Relaxed structures: Cs2K2Mg4Sb3As

In Cs2K2Mg4Sb3As, every K atom was replaced by Na or Rb. Each began in the structure of Cs2K2Mg4Sb3As, and the atoms and the lattice relaxed within its symmetry.

Cs2K2Mg4Sb3As (I4mm), relaxed in LDA (VASP):
{"group": "I4mm", "cell": {"a": 6.685, "c": 16.752}, "sites": [["As", "2a", 0, 0, 0.2295], ["Cs", "2a", 0, 0, 0.0063], ["Cs", "2a", 0, 0, 0.4995], ["K", "4b", 0, 0.5, 0.151], ["Mg", "8c", 0.2434, 0.2434, 0.316], ["Sb", "2a", 0, 0, 0.7198], ["Sb", "4b", 0, 0.5, 0.4131]]}

Cs2K2Mg4Sb3As (I4mm), relaxed in SCAN (VASP):
{"group": "I4mm", "cell": {"a": 6.79, "c": 17.413}, "sites": [["As", "2a", 0, 0, 0.2323], ["Cs", "2a", 0, 0, 0.0058], ["Cs", "2a", 0, 0, 0.4998], ["K", "4b", 0, 0.5, 0.1547], ["Mg", "8c", 0.2431, 0.2431, 0.3154], ["Sb", "2a", 0, 0, 0.7217], ["Sb", "4b", 0, 0.5, 0.4083]]}

Cs2K2Mg4Sb3As (I4mm), relaxed in HISS (our DFT code):
{"group": "I4mm", "cell": {"a": 6.799, "c": 17.385}, "sites": [["As", "2a", 0, 0, 0.233], ["Cs", "2a", 0, 0, 0.0046], ["Cs", "2a", 0, 0, 0.4995], ["K", "4b", 0, 0.5, 0.1543], ["Mg", "8c", 0.2433, 0.2433, 0.3158], ["Sb", "2a", 0, 0, 0.7222], ["Sb", "4b", 0, 0.5, 0.4082]]}

Cs2Na2Mg4Sb3As (I4mm), relaxed in HSE06 (our DFT code):
{"group": "I4mm", "cell": {"a": 6.622, "c": 18.226}, "sites": [["As", "2a", 0, 0, 0.2257], ["Cs", "2a", 0, 0, 0.0065], ["Cs", "2a", 0, 0, 0.4992], ["Mg", "8c", 0.244, 0.244, 0.3107], ["Na", "4b", 0, 0.5, 0.1808], ["Sb", "2a", 0, 0, 0.7122], ["Sb", "4b", 0, 0.5, 0.3997]]}

Cs2Na2Mg4Sb3As (I4mm), relaxed in PBEsol (our DFT code):
{"group": "I4mm", "cell": {"a": 6.587, "c": 17.763}, "sites": [["As", "2a", 0, 0, 0.2242], ["Cs", "2a", 0, 0, 0.0073], ["Cs", "2a", 0, 0, 0.499], ["Mg", "8c", 0.2443, 0.2443, 0.3115], ["Na", "4b", 0, 0.5, 0.1759], ["Sb", "2a", 0, 0, 0.7113], ["Sb", "4b", 0, 0.5, 0.404]]}

Cs2Na2Mg4Sb3As (I4mm), relaxed in SCAN (VASP):
{"group": "I4mm", "cell": {"a": 6.604, "c": 18.206}, "sites": [["As", "2a", 0, 0, 0.2257], ["Cs", "2a", 0, 0, 0.0076], ["Cs", "2a", 0, 0, 0.4998], ["Mg", "8c", 0.2438, 0.2438, 0.3104], ["Na", "4b", 0, 0.5, 0.1809], ["Sb", "2a", 0, 0, 0.7119], ["Sb", "4b", 0, 0.5, 0.3996]]}

Cs2Na2Mg4Sb3As (I4mm), relaxed in HISS (our DFT code):
{"group": "I4mm", "cell": {"a": 6.62, "c": 18.129}, "sites": [["As", "2a", 0, 0, 0.2264], ["Cs", "2a", 0, 0, 0.0073], ["Cs", "2a", 0, 0, 0.4996], ["Mg", "8c", 0.2439, 0.2439, 0.3109], ["Na", "4b", 0, 0.5, 0.1791], ["Sb", "2a", 0, 0, 0.7127], ["Sb", "4b", 0, 0.5, 0.3998]]}

Cs2Rb2Mg4Sb3As (I4mm), relaxed in PBEsol (our DFT code):
{"group": "I4mm", "cell": {"a": 6.804, "c": 17.207}, "sites": [["As", "2a", 0, 0, 0.2334], ["Cs", "2a", 0, 0, 0.0018], ["Cs", "2a", 0, 0, 0.4988], ["Mg", "8c", 0.2432, 0.2432, 0.3172], ["Rb", "4b", 0, 0.5, 0.1482], ["Sb", "2a", 0, 0, 0.7244], ["Sb", "4b", 0, 0.5, 0.4118]]}

Cs2Rb2Mg4Sb3As (I4mm), relaxed in r2SCAN (our DFT code):
{"group": "I4mm", "cell": {"a": 6.859, "c": 17.479}, "sites": [["As", "2a", 0, 0, 0.2357], ["Cs", "2a", 0, 0, 0.0035], ["Cs", "2a", 0, 0, 0.5], ["Mg", "8c", 0.243, 0.243, 0.317], ["Rb", "4b", 0, 0.5, 0.1481], ["Sb", "2a", 0, 0, 0.726], ["Sb", "4b", 0, 0.5, 0.409]]}

Cs2Rb2Mg4Sb3As (I4mm), relaxed in LDA (VASP):
{"group": "I4mm", "cell": {"a": 6.724, "c": 16.875}, "sites": [["As", "2a", 0, 0, 0.2321], ["Cs", "2a", 0, 0, 0.0046], ["Cs", "2a", 0, 0, 0.4999], ["Mg", "8c", 0.2432, 0.2432, 0.3171], ["Rb", "4b", 0, 0.5, 0.1463], ["Sb", "2a", 0, 0, 0.7234], ["Sb", "4b", 0, 0.5, 0.4132]]}

Cs2Rb2Mg4Sb3As (I4mm), relaxed in SCAN (VASP):
{"group": "I4mm", "cell": {"a": 6.839, "c": 17.491}, "sites": [["As", "2a", 0, 0, 0.2353], ["Cs", "2a", 0, 0, 0.0036], ["Cs", "2a", 0, 0, 0.4998], ["Mg", "8c", 0.2428, 0.2428, 0.3169], ["Rb", "4b", 0, 0.5, 0.1486], ["Sb", "2a", 0, 0, 0.7257], ["Sb", "4b", 0, 0.5, 0.4091]]}

Cs2Rb2Mg4Sb3As (I4mm), relaxed in HISS (our DFT code):
{"group": "I4mm", "cell": {"a": 6.845, "c": 17.478}, "sites": [["As", "2a", 0, 0, 0.236], ["Cs", "2a", 0, 0, 0.0021], ["Cs", "2a", 0, 0, 0.4992], ["Mg", "8c", 0.243, 0.243, 0.3171], ["Rb", "4b", 0, 0.5, 0.1489], ["Sb", "2a", 0, 0, 0.7261], ["Sb", "4b", 0, 0.5, 0.409]]}

Cs2Rb2Mg4Sb3As (I4mm), held on the lattice of Cs2K2Mg4Sb3As, relaxed in HSE06 (our DFT code):
{"group": "I4mm", "cell": {"a": 6.805, "c": 17.476}, "sites": [["As", "2a", 0, 0, 0.2346], ["Cs", "2a", 0, 0, 0.0024], ["Cs", "2a", 0, 0, 0.4996], ["Mg", "8c", 0.2432, 0.2432, 0.3171], ["Rb", "4b", 0, 0.5, 0.1487], ["Sb", "2a", 0, 0, 0.7254], ["Sb", "4b", 0, 0.5, 0.4099]]}

Cs2Rb2Mg4Sb3As (I4mm), held on the lattice of Cs2K2Mg4Sb3As, relaxed in PBEsol (our DFT code):
{"group": "I4mm", "cell": {"a": 6.76, "c": 17.095}, "sites": [["As", "2a", 0, 0, 0.2324], ["Cs", "2a", 0, 0, 0.0034], ["Cs", "2a", 0, 0, 0.4996], ["Mg", "8c", 0.2434, 0.2434, 0.3172], ["Rb", "4b", 0, 0.5, 0.1469], ["Sb", "2a", 0, 0, 0.7237], ["Sb", "4b", 0, 0.5, 0.4127]]}

Cs2Rb2Mg4Sb3As (I4mm), held on the lattice of Cs2K2Mg4Sb3As, relaxed in r2SCAN (our DFT code):
{"group": "I4mm", "cell": {"a": 6.809, "c": 17.419}, "sites": [["As", "2a", 0, 0, 0.2348], ["Cs", "2a", 0, 0, 0.0049], ["Cs", "2a", 0, 0, 0.5008], ["Mg", "8c", 0.2432, 0.2432, 0.317], ["Rb", "4b", 0, 0.5, 0.147], ["Sb", "2a", 0, 0, 0.7254], ["Sb", "4b", 0, 0.5, 0.4098]]}

Cs2Rb2Mg4Sb3As (I4mm), held on the lattice of Cs2K2Mg4Sb3As, relaxed in SCAN (VASP):
{"group": "I4mm", "cell": {"a": 6.79, "c": 17.415}, "sites": [["As", "2a", 0, 0, 0.2345], ["Cs", "2a", 0, 0, 0.0048], ["Cs", "2a", 0, 0, 0.5003], ["Mg", "8c", 0.2429, 0.2429, 0.3169], ["Rb", "4b", 0, 0.5, 0.1476], ["Sb", "2a", 0, 0, 0.7251], ["Sb", "4b", 0, 0.5, 0.41]]}

Cs2Rb2Mg4Sb3As (I4mm), held on the lattice of Cs2K2Mg4Sb3As, relaxed in HISS (our DFT code):
{"group": "I4mm", "cell": {"a": 6.799, "c": 17.383}, "sites": [["As", "2a", 0, 0, 0.235], ["Cs", "2a", 0, 0, 0.0036], ["Cs", "2a", 0, 0, 0.5], ["Mg", "8c", 0.2431, 0.2431, 0.3171], ["Rb", "4b", 0, 0.5, 0.1477], ["Sb", "2a", 0, 0, 0.7254], ["Sb", "4b", 0, 0.5, 0.4099]]}
